Relaxed structures: La2AgIr3Ge4

One point defect at a time was put into La2AgIr3Ge4: Ge-on-Ir antisite (4-fold site); La interstitial. The perfect cell has 30 atoms. Its lattice was held, and the atoms relaxed.

A neutral Ge-on-Ir antisite (4-fold site) in La2AgIr3Ge4 (C222), 30-atom cell, relaxed in r2SCAN:
{"group": "C222", "cell": {"a": 6.199, "b": 18.573, "c": 10.063}, "sites": [["Ag", "2b", 0, 0.5, 0], ["Ag", "4g", 0, 0.1672, 0], ["Ge", "2a", 0, 0, 0], ["Ge", "2c", 0, 0.5, 0.5], ["Ge", "2d", 0, 0, 0.5], ["Ge", "4h", 0, 0.1668, 0.5], ["Ge", "4h", 0, 0.3334, 0.5], ["Ge", "4k", 0.25, 0.25, 0.8618], ["Ge", "8l", 0.2321, 0.4111, 0.1433], ["Ir", "4g", 0, 0.3314, 0], ["Ir", "4k", 0.25, 0.25, 0.6197], ["Ir", "8l", 0.25, 0.4165, 0.3817], ["La", "4k", 0.25, 0.25, 0.2609], ["La", "8l", 0.2463, 0.0826, 0.7393]]}

A neutral Ge-on-Ir antisite (4-fold site) in La2AgIr3Ge4 (C222), 30-atom cell, relaxed in PBEsol:
{"group": "C222", "cell": {"a": 6.144, "b": 18.397, "c": 10.029}, "sites": [["Ag", "2b", 0, 0.5, 0], ["Ag", "4g", 0, 0.167, 0], ["Ge", "2a", 0, 0, 0], ["Ge", "2c", 0, 0.5, 0.5], ["Ge", "2d", 0, 0, 0.5], ["Ge", "4h", 0, 0.1669, 0.5], ["Ge", "4h", 0, 0.3333, 0.5], ["Ge", "4k", 0.25, 0.25, 0.8622], ["Ge", "8l", 0.2327, 0.4113, 0.1427], ["Ir", "4g", 0, 0.3311, 0], ["Ir", "4k", 0.25, 0.25, 0.6207], ["Ir", "8l", 0.25, 0.0835, 0.3809], ["La", "4k", 0.25, 0.25, 0.2607], ["La", "8l", 0.2465, 0.0826, 0.7394]]}

A neutral La interstitial in La2AgIr3Ge4 (C222), 30-atom cell, relaxed in r2SCAN:
31
Lattice="4.3835 -4.3835 0 -4.3748 -8.7583 0 0 0 -10.0626" pbc="T T T"
Ag 2.242 -6.381 -9.972
Ag 2.144 -2.377 -9.972
Ir -0.047 -4.307 -9.864
Ir 0.049 -0.067 -9.865
Ir 0.007 -8.755 -9.841
La -2.186 -6.565 -9.357
Ge -2.141 -9.196 -8.471
Ge 2.153 -8.319 -8.468
Ge 2.193 -4.379 -8.491
La 0.002 -2.186 -7.296
La -0.069 -11.04 -7.228
La 0.08 -6.475 -7.227
Ir -2.177 -8.732 -6.121
Ir -2.194 -4.4 -6.118
Ir 2.194 -4.378 -6.094
Ge -2.186 -6.567 -4.961
Ge 2.207 -6.538 -4.974
Ge 2.18 -2.218 -4.974
Ge 0.005 -8.758 -4.923
Ge -0.008 -4.339 -4.915
Ge 0.012 -0.034 -4.915
Ir -0.004 -10.984 -3.76
Ir 0.015 -6.532 -3.761
Ir 0.002 -2.186 -3.716
La -2.134 -9.232 -2.529
La 2.146 -8.283 -2.53
La 2.193 -4.378 -2.545
Ag -2.186 -6.565 -2.23
Ge -0.079 -11.083 -1.214
Ge 0.09 -6.432 -1.214
Ge 0.001 -2.187 -1.249

A neutral La interstitial in La2AgIr3Ge4 (C222), 30-atom cell, relaxed in PBEsol:
31
Lattice="4.3447 -4.3447 0 -4.3319 -8.6765 0 0 0 -10.0294" pbc="T T T"
Ag 2.238 -6.316 -9.954
Ag 2.111 -2.362 -9.954
Ir -4.266 -8.734 -9.831
Ir 0.009 -8.677 -9.823
Ir -0.061 -4.276 -9.831
La -2.164 -6.505 -9.284
Ge 2.175 -4.339 -8.471
Ge -2.111 -9.134 -8.447
Ge 2.129 -8.22 -8.447
La 0.002 -2.166 -7.276
La -0.054 -10.938 -7.21
La 0.071 -6.417 -7.21
Ir -2.15 -8.641 -6.111
Ir -2.177 -4.368 -6.111
Ir 2.174 -4.339 -6.09
Ge 2.178 -6.483 -4.967
Ge 2.171 -2.194 -4.967
Ge 0.009 -8.677 -4.9
Ge -2.164 -6.505 -4.927
Ge -0.006 -4.308 -4.906
Ge 0.01 -0.025 -4.906
Ir 0.005 -10.881 -3.722
Ir 0.012 -6.473 -3.722
Ir 0.002 -2.167 -3.712
La -2.123 -9.146 -2.539
La 2.14 -8.209 -2.539
La 2.174 -4.339 -2.541
Ag -2.164 -6.505 -2.167
Ge 0.002 -2.167 -1.259
Ge -0.085 -10.96 -1.191
Ge 0.102 -6.395 -1.191
